Relaxed structures: TaNbMo2C2

One point defect at a time was put into TaNbMo2C2: Mo vacancy (site 2 of 2); B interstitial. The perfect cell has 24 atoms. Its lattice was held, and the atoms relaxed.

A neutral Mo vacancy (site 2 of 2) in TaNbMo2C2 (P3m1), 24-atom cell, relaxed in r2SCAN (VASP):
{"group": "P3m1", "cell": {"a": 6.201, "c": 9.521}, "sites": [["C", "1b", "1/3", "2/3", 0.2536], ["C", "1b", "1/3", "2/3", 0.7426], ["C", "3d", 0.3336, 0.1668, 0.2467], ["C", "3d", 0.3399, 0.17, 0.7438], ["Mo", "1a", 0, 0, 0.1236], ["Mo", "3d", 0.0013, 0.5007, 0.1287], ["Mo", "3d", 0.503, 0.006, 0.6285], ["Nb", "1c", "2/3", "1/3", 0.8861], ["Nb", "3d", 0.1638, 0.3276, 0.8709], ["Ta", "1c", "2/3", "1/3", 0.3801], ["Ta", "3d", 0.1639, 0.3277, 0.3773]]}

A neutral Mo vacancy (site 2 of 2) in TaNbMo2C2 (P3m1), 24-atom cell, relaxed in PBEsol (GPAW):
{"group": "P3m1", "cell": {"a": 6.157, "c": 9.458}, "sites": [["C", "1b", "1/3", "2/3", 0.2524], ["C", "1b", "1/3", "2/3", 0.743], ["C", "3d", 0.3334, 0.1667, 0.2464], ["C", "3d", 0.3371, 0.1686, 0.7431], ["Mo", "1a", 0, 0, 0.1247], ["Mo", "3d", 0.0016, 0.5008, 0.1285], ["Mo", "3d", 0.5029, 0.0057, 0.629], ["Nb", "1c", "2/3", "1/3", 0.8849], ["Nb", "3d", 0.164, 0.328, 0.8713], ["Ta", "1c", "2/3", "1/3", 0.3798], ["Ta", "3d", 0.1645, 0.329, 0.3781]]}

A neutral B interstitial in TaNbMo2C2 (P3m1), 24-atom cell, relaxed in r2SCAN (VASP):
{"group": "P3m1", "cell": {"a": 6.201, "c": 9.521}, "sites": [["B", "1a", 0, 0, 0.0123], ["C", "1a", 0, 0, 0.2571], ["C", "1a", 0, 0, 0.7342], ["C", "3d", 0.0037, 0.5018, 0.7426], ["C", "3d", 0.5021, 0.0041, 0.2507], ["Mo", "1c", "2/3", "1/3", 0.1251], ["Mo", "1c", "2/3", "1/3", 0.624], ["Mo", "3d", 0.1666, 0.3332, 0.6233], ["Mo", "3d", 0.1699, 0.3398, 0.1311], ["Nb", "1b", "1/3", "2/3", 0.8757], ["Nb", "3d", 0.334, 0.167, 0.8707], ["Ta", "1b", "1/3", "2/3", 0.3807], ["Ta", "3d", 0.3338, 0.1669, 0.3791]]}

A neutral B interstitial in TaNbMo2C2 (P3m1), 24-atom cell, relaxed in PBEsol (GPAW):
{"group": "P3m1", "cell": {"a": 6.157, "c": 9.458}, "sites": [["B", "1a", 0, 0, 0.0118], ["C", "1a", 0, 0, 0.2545], ["C", "1a", 0, 0, 0.7355], ["C", "3d", 0.0037, 0.5019, 0.7427], ["C", "3d", 0.5021, 0.0042, 0.25], ["Mo", "1c", "2/3", "1/3", 0.1258], ["Mo", "1c", "2/3", "1/3", 0.6246], ["Mo", "3d", 0.1667, 0.3334, 0.624], ["Mo", "3d", 0.1704, 0.3409, 0.1312], ["Nb", "1b", "1/3", "2/3", 0.8756], ["Nb", "3d", 0.3347, 0.1673, 0.8706], ["Ta", "1b", "1/3", "2/3", 0.3808], ["Ta", "3d", 0.3335, 0.1668, 0.3792]]}
